Relaxed structures: Al3PAs2

One point defect at a time was put into Al3PAs2: Al vacancy (site 3 of 3); P vacancy. The perfect cell has 48 atoms. Its lattice was held, and the atoms relaxed.

Al3PAs2 (C2), relaxed in r2SCAN:
{"group": "C2", "cell": {"a": 12.545, "b": 5.607, "c": 7.938, "beta": 108.45}, "sites": [["Al", "4c", 0.0032, 0.672, 0.7526], ["Al", "4c", 0.1676, 0.1597, 0.5885], ["Al", "4c", 0.1698, 0.1682, 0.0804], ["As", "2a", 0, 0.4163, 0], ["As", "2b", 0, 0.4161, 0.5], ["As", "4c", 0.1667, 0.917, 0.3315], ["P", "4c", 0.1675, 0.917, 0.8358]]}

A neutral Al vacancy (site 3 of 3) in Al3PAs2 (C2), 48-atom cell, relaxed in r2SCAN:
47
Lattice="-2.5104 5.6071 7.531 -2.5104 -5.6071 7.531 12.5449 0 -0.0023" pbc="T T T"
P 10.025 -0.464 1.226
Al 5.605 0.959 1.9
As 1.25 -0.464 2.509
Al 3.149 -1.875 3.132
Al 9.401 0.915 3.074
As 4.978 -0.407 3.841
As -1.241 2.332 3.774
Al 6.858 -1.871 4.417
Al 0.657 0.89 4.469
As 2.492 -3.264 5.046
As 8.76 -0.449 5.013
As 2.64 2.173 5.142
Al -1.869 -1.834 5.658
Al -1.841 3.76 5.683
P 6.234 2.315 6.249
P 6.273 -3.258 6.275
P -0.018 -0.476 6.309
Al 8.1 -4.662 6.917
Al 1.841 -1.835 6.936
Al 8.061 0.979 6.895
Al 1.862 3.698 6.929
As 3.739 -0.343 7.364
As 10.033 -3.274 7.524
As -2.507 2.317 7.547
As 3.765 5.126 7.537
Al -0.577 -4.671 8.142
Al 5.659 -1.78 8.052
Al 5.699 3.713 8.08
Al -0.577 0.917 8.17
P 7.52 -0.451 8.747
P 1.257 -3.273 8.78
P 1.239 2.346 8.792
Al 3.098 0.965 9.34
Al 9.37 -1.841 9.395
Al 9.363 3.768 9.388
As 5.011 -3.214 9.978
As 5.006 2.348 10.008
As -1.226 -0.52 10.076
Al 6.89 0.902 10.616
Al 0.674 -1.995 10.707
As 2.519 -0.476 11.285
As -3.764 2.328 11.299
Al 4.384 -1.927 11.982
Al -1.882 0.882 11.975
As 6.278 -0.464 12.561
Al 1.908 0.973 13.195
P -2.488 -0.487 13.834

A neutral Al vacancy (site 3 of 3) in Al3PAs2 (C2), 48-atom cell, relaxed in PBEsol:
47
Lattice="-2.5086 5.6006 7.5259 -2.5086 -5.6006 7.5259 12.5335 0 -0.0031" pbc="T T T"
P 10.01 -0.469 1.216
Al 5.596 0.943 1.917
As 1.255 -0.459 2.51
Al 3.166 -1.859 3.137
Al 9.39 0.917 3.062
As -1.23 2.324 3.774
As 4.939 -0.339 3.922
Al 6.824 -1.854 4.407
Al 0.684 0.898 4.481
As 2.489 -3.25 5.046
As 8.742 -0.445 5.004
As 2.733 2.097 5.179
Al -1.867 -1.823 5.654
Al -1.837 3.753 5.682
P 6.153 2.262 6.219
P 6.261 -3.247 6.267
P -0.013 -0.471 6.31
Al 8.086 -4.652 6.911
Al 1.859 -1.811 6.942
Al 8.03 0.986 6.882
Al 1.87 3.672 6.911
As 3.759 -0.267 7.261
As -2.506 -3.27 7.52
As -2.514 2.307 7.543
As 3.758 5.114 7.536
Al 5.636 -1.756 8.028
Al -0.562 -4.664 8.134
Al 5.693 3.694 8.056
Al -0.573 0.913 8.175
P 7.506 -0.446 8.736
P 1.269 -3.264 8.775
P 1.242 2.347 8.79
Al 3.093 0.945 9.309
Al 9.357 -1.836 9.388
Al 9.352 3.768 9.38
As 5.001 -3.2 9.958
As 4.984 2.349 9.996
As -1.216 -0.534 10.08
Al 6.871 0.901 10.607
Al 0.679 -2.021 10.722
As 2.516 -0.481 11.272
As -3.764 2.325 11.293
Al 4.37 -1.942 11.983
Al -1.88 0.878 11.97
As 6.265 -0.471 12.555
Al 1.903 0.971 13.186
P -2.476 -0.497 13.826

A neutral P vacancy in Al3PAs2 (C2), 48-atom cell, spin-polarized, relaxed in r2SCAN:
47
Lattice="-2.5104 5.6071 7.531 -2.5104 -5.6071 7.531 12.5449 0 -0.0023" pbc="T T T"
Al 5.642 0.96 1.838
As 1.233 -0.449 2.536
Al 9.631 0.665 3.048
Al 3.123 -1.903 3.099
As 5.023 -0.467 3.748
As -1.249 2.321 3.817
Al 6.927 -1.901 4.391
Al 0.633 0.901 4.484
As 2.482 -3.259 5.03
As 2.526 2.349 5.041
As 8.791 -0.474 5.064
Al 4.443 0.965 5.665
Al -1.879 3.77 5.714
Al -1.913 -1.911 5.759
P 6.263 -3.276 6.242
P 6.308 2.349 6.246
P -0.061 -0.463 6.347
Al 7.917 -4.85 6.933
Al 1.813 -1.842 6.939
Al 8.123 0.975 6.94
Al 1.839 3.75 6.925
As 3.78 -0.478 7.527
As 3.778 5.154 7.49
As 9.898 -3.409 7.589
As 9.934 2.474 7.658
Al 5.858 3.938 7.985
Al 5.711 -1.894 8.116
Al -0.611 -4.671 8.162
Al -0.646 1.002 8.177
P 1.249 -3.276 8.768
P 7.522 -0.469 8.763
P 1.246 2.349 8.769
Al 9.35 -1.87 9.418
Al 3.157 1.021 9.354
Al 9.167 3.988 9.551
As 5.112 2.464 9.913
As 5.173 -3.423 9.967
As -1.269 -0.475 10.032
Al 0.647 -1.891 10.618
Al 6.89 0.927 10.605
As 2.577 -0.474 11.244
As 8.751 2.342 11.343
Al 4.459 -1.991 11.868
Al -1.901 0.894 11.968
As 6.256 -0.481 12.522
Al 1.906 0.966 13.145
P -2.518 -0.463 13.841

A neutral P vacancy in Al3PAs2 (C2), 48-atom cell, spin-polarized, relaxed in PBEsol:
47
Lattice="-2.5086 5.6006 7.5259 -2.5086 -5.6006 7.5259 12.5335 0 -0.0031" pbc="T T T"
Al 5.64 0.96 1.833
As 1.221 -0.45 2.532
Al 9.644 0.629 3.026
Al 3.115 -1.903 3.093
As 5.017 -0.465 3.746
As -1.256 2.314 3.817
Al 6.925 -1.906 4.382
Al 0.628 0.895 4.486
As 2.475 -3.254 5.027
As 2.525 2.347 5.036
As 8.782 -0.47 5.06
Al 4.443 0.968 5.667
Al -1.881 3.766 5.718
Al 10.608 -1.922 5.764
P 6.262 -3.277 6.236
P 6.306 2.355 6.245
P -0.077 -0.463 6.348
Al 1.803 -1.834 6.937
Al 8.116 0.982 6.94
Al 1.84 3.746 6.922
Al 7.87 -4.892 6.958
As 3.777 -0.481 7.524
As 3.788 5.144 7.485
As 9.86 -3.433 7.587
As 9.912 2.491 7.675
Al 5.915 3.986 7.969
Al 5.71 -1.896 8.107
Al -0.615 -4.663 8.156
Al -0.652 1.01 8.172
P 1.248 -3.274 8.76
P 7.514 -0.469 8.755
P 1.246 2.345 8.761
Al 3.166 1.033 9.344
Al 9.336 -1.874 9.409
Al 9.112 4.019 9.549
As 5.123 2.49 9.878
As 5.191 -3.441 9.952
As -1.269 -0.478 10.021
Al 0.654 -1.887 10.607
Al 6.877 0.932 10.592
As 2.591 -0.473 11.232
As 8.739 2.345 11.333
Al 4.469 -2.004 11.852
Al -1.902 0.889 11.956
As 6.248 -0.476 12.517
Al 1.906 0.966 13.134
P -2.514 -0.462 13.832
